Relaxed structures: HgGeO3

In HgGeO3, a fraction x of the Ge atoms was replaced by Si. Every composition used one cell of 10 atoms with 2 of these sites, and the atoms and the lattice relaxed.

HgGeO3 (R-3c), relaxed in HSE06 (VASP):
{"group": "R-3c", "cell": {"a": 5.291, "c": 13.15}, "sites": [["Ge", "6b", 0, 0, 0], ["Hg", "6a", 0, 0, 0.25], ["O", "18e", 0, 0.4209, 0.75]]}

HgGeO3 (R-3c), relaxed in r2SCAN (VASP):
{"group": "R-3c", "cell": {"a": 5.315, "c": 13.167}, "sites": [["Ge", "6b", 0, 0, 0], ["Hg", "6a", 0, 0, 0.25], ["O", "18e", 0, 0.4219, 0.75]]}

HgGeO3 (R-3c), relaxed in TM (VASP):
{"group": "R-3c", "cell": {"a": 5.339, "c": 13.169}, "sites": [["Ge", "6b", 0, 0, 0], ["Hg", "6a", 0, 0, 0.25], ["O", "18e", 0, 0.4219, 0.75]]}

HgGeO3 (R-3c), relaxed in PBEsol+D3 (SIESTA):
{"group": "R-3c", "cell": {"a": 5.349, "c": 13.03}, "sites": [["Ge", "6b", 0, 0, 0], ["Hg", "6a", 0, 0, 0.25], ["O", "18e", 0, 0.4159, 0.75]]}

Hg2SiGeO6 (R-3), relaxed in PBEsol (VASP):
{"group": "R-3", "cell": {"a": 5.222, "c": 12.912}, "sites": [["Ge", "3b", 0, 0, 0.5], ["Hg", "6c", 0, 0, 0.2501], ["O", "18f", 0.0106, 0.4326, 0.7479], ["Si", "3a", 0, 0, 0]]}

Hg2SiGeO6 (R-3), relaxed in r2SCAN (VASP):
{"group": "R-3", "cell": {"a": 5.219, "c": 12.912}, "sites": [["Ge", "3a", 0, 0, 0], ["Hg", "6c", 0, 0, 0.2499], ["O", "18f", 0.0102, 0.5736, 0.2479], ["Si", "3b", 0, 0, 0.5]]}

Hg2SiGeO6 (R-3), relaxed in TM (VASP):
{"group": "R-3", "cell": {"a": 5.237, "c": 12.9}, "sites": [["Ge", "3b", 0, 0, 0.5], ["Hg", "6c", 0, 0, 0.2501], ["O", "18f", 0.0108, 0.4375, 0.7479], ["Si", "3a", 0, 0, 0]]}

Hg2SiGeO6 (R-3), relaxed in PBEsol+D3 (SIESTA):
{"group": "R-3", "cell": {"a": 5.23, "c": 12.784}, "sites": [["Ge", "3a", 0, 0, 0], ["Hg", "6c", 0, 0, 0.2501], ["O", "18f", 0.0116, 0.5784, 0.2479], ["Si", "3b", 0, 0, 0.5]]}

HgSiO3 (R-3c), relaxed in HSE06 (VASP):
{"group": "R-3c", "cell": {"a": 5.106, "c": 12.634}, "sites": [["Hg", "6a", 0, 0, 0.25], ["O", "18e", 0, 0.441, 0.75], ["Si", "6b", 0, 0, 0]]}

HgSiO3 (R-3c), relaxed in PBEsol (VASP):
{"group": "R-3c", "cell": {"a": 5.125, "c": 12.667}, "sites": [["Hg", "6a", 0, 0, 0.25], ["O", "18e", 0, 0.4383, 0.75], ["Si", "6b", 0, 0, 0]]}

HgSiO3 (R-3c), relaxed in r2SCAN (VASP):
{"group": "R-3c", "cell": {"a": 5.125, "c": 12.662}, "sites": [["Hg", "6a", 0, 0, 0.25], ["O", "18e", 0, 0.4428, 0.75], ["Si", "6b", 0, 0, 0]]}

HgSiO3 (R-3c), relaxed in TM (VASP):
{"group": "R-3c", "cell": {"a": 5.134, "c": 12.656}, "sites": [["Hg", "6a", 0, 0, 0.25], ["O", "18e", 0, 0.444, 0.75], ["Si", "6b", 0, 0, 0]]}
